Relaxed structures: Si2CGe

One point defect at a time was put into strained Si2CGe: C vacancy; Si-on-C antisite; Ge vacancy. The perfect cell has 36 atoms. Its lattice was held, and the atoms relaxed.

Si2CGe (P3m1), under +2% of biaxial strain in the (0001) plane (on the ordered crystal's own axes), relaxed in PBEsol (GPAW):
{"group": "P3m1", "cell": {"a": 3.56, "c": 5.904}, "sites": [["C", "1b", "1/3", "2/3", 0.5728], ["Ge", "1a", 0, 0, 0.4692], ["Si", "1a", 0, 0, 0.0611], ["Si", "1b", "1/3", "2/3", 0.897]]}

A neutral C vacancy in Si2CGe (P3m1), under +2% of biaxial strain in the (0001) plane (on the ordered crystal's own axes), 36-atom cell, relaxed in PBEsol (GPAW):
{"group": "R3m", "cell": {"a": 10.681, "c": 17.713}, "sites": [["C", "3a", 0, 0, 0.085], ["C", "3a", 0, 0, 0.4179], ["C", "18c", 0.0027, 0.3304, 0.083], ["Ge", "9b", 0.0923, 0.5462, 0.38], ["Ge", "9b", 0.11, 0.2199, 0.0457], ["Ge", "9b", 0.1101, 0.5551, 0.0491], ["Si", "3a", 0, 0, 0.1924], ["Si", "3a", 0, 0, 0.526], ["Si", "3a", 0, 0, 0.7726], ["Si", "9b", 0.0822, 0.1643, 0.9073], ["Si", "9b", 0.1056, 0.5528, 0.2443], ["Si", "9b", 0.1103, 0.5551, 0.9129], ["Si", "18c", 0.0051, 0.3263, 0.8574]]}

A neutral Si-on-C antisite in Si2CGe (P3m1), under +2% of biaxial strain in the (0001) plane (on the ordered crystal's own axes), 36-atom cell, relaxed in PBEsol (GPAW):
{"group": "R3m", "cell": {"a": 10.681, "c": 17.713}, "sites": [["C", "3a", 0, 0, 0.0786], ["C", "3a", 0, 0, 0.4155], ["C", "18c", 0.0029, 0.3403, 0.7459], ["Ge", "9b", 0.0833, 0.5416, 0.3744], ["Ge", "9b", 0.1082, 0.5541, 0.7125], ["Ge", "9b", 0.1106, 0.2213, 0.379], ["Si", "3a", 0, 0, 0.1869], ["Si", "3a", 0, 0, 0.5246], ["Si", "3a", 0, 0, 0.7445], ["Si", "3a", 0, 0, 0.8732], ["Si", "9b", 0.1029, 0.5515, 0.5785], ["Si", "9b", 0.1056, 0.5528, 0.2402], ["Si", "9b", 0.1107, 0.2215, 0.2428], ["Si", "18c", 0.0018, 0.3348, 0.8532]]}

A neutral Ge vacancy in Si2CGe (P3m1), under +2% of biaxial strain in the (0001) plane (on the ordered crystal's own axes), 36-atom cell, relaxed in PBEsol (GPAW):
{"group": "R3m", "cell": {"a": 10.681, "c": 17.713}, "sites": [["C", "9b", 0.1981, 0.3963, 0.5292], ["C", "9b", 0.2214, 0.1107, 0.5242], ["C", "9b", 0.2217, 0.4435, 0.8551], ["Ge", "3a", 0, 0, 0.1528], ["Ge", "3a", 0, 0, 0.4891], ["Ge", "18c", 0.0008, 0.3273, 0.4898], ["Si", "3a", 0, 0, 0.0144], ["Si", "3a", 0, 0, 0.3527], ["Si", "3a", 0, 0, 0.7101], ["Si", "9b", 0.2043, 0.1022, 0.6313], ["Si", "9b", 0.2177, 0.4353, 0.6292], ["Si", "9b", 0.2221, 0.4441, 0.9622], ["Si", "18c", 0.0005, 0.339, 0.0209]]}
